Computed properties of MnFe2Pt2Ni (P4/mmm)

The starting structure is that of FePt (P4/mmm), with 1/3 of the Fe replaced by Mn and 1/3 of the Pt replaced by Ni in one ordered arrangement.

Structure relaxed by PBEsol in the program Quantum ESPRESSO. Also run on that structure: r2SCAN (VASP). Relaxed separately: the machine-learned potential SevenNet-0.

Computing times, on virtual CPUs of a shared Intel Xeon server
Method | k-points | One run
PBEsol (Quantum ESPRESSO) | 13×13×3 | 2.8 min on 8 CPUs
r2SCAN (VASP) | 13×13×3 | not given
SevenNet-0 | n/a | under 1 s on 1 CPU
One run is the wall time to compute the 6-atom cell from scratch, at fixed geometry with those k-points, plus any analysis of its bands, orbitals and charges, which differs between methods.

The formation energy's elemental references include antiferromagnetic fcc Mn. The density of states is a broadened average over interpolated bands, and can be 20% or more from the value at the Fermi level itself. Bulk MnFe2Pt2Ni was computed with parallel spins. At its relaxed geometry under PBEsol, the lower of two antiparallel starts ends about 60 meV per magnetic atom lower, so the moment, gap and stability given are not the ground state's.

data_MnFe2Pt2Ni
_symmetry_space_group_name_H-M 'P4/mmm'
_symmetry_Int_Tables_number 123
_cell_length_a 2.685
_cell_length_b 2.685
_cell_length_c 10.71
_cell_angle_alpha 90
_cell_angle_beta 90
_cell_angle_gamma 90
loop_
_atom_site_label
_atom_site_fract_x
_atom_site_fract_y
_atom_site_fract_z
Mn1 0 0 0.5
Fe1 0 0 0.1501
Ni1 0.5 0.5 0
Pt1 0.5 0.5 0.3218

Property | PBEsol | SevenNet-0 | r2SCAN
Formation energy (eV/atom) | −0.131 | 0.052 | n/a
Spin moment per atom (μB) | 1.77 | n/a | 1.90
Volume per atom (Å³) | 12.87 | 12.38 | n/a
Bulk modulus (GPa) | n/a | 299 | n/a
Density of states at E_F (states/eV per atom) | 0.86 | n/a | 0.65

It has no band gap in PBEsol, and the states at the Fermi level are mainly Fe d and Mn d.

At 0 K, SevenNet-0 finds no imaginary vibration at the zone centre.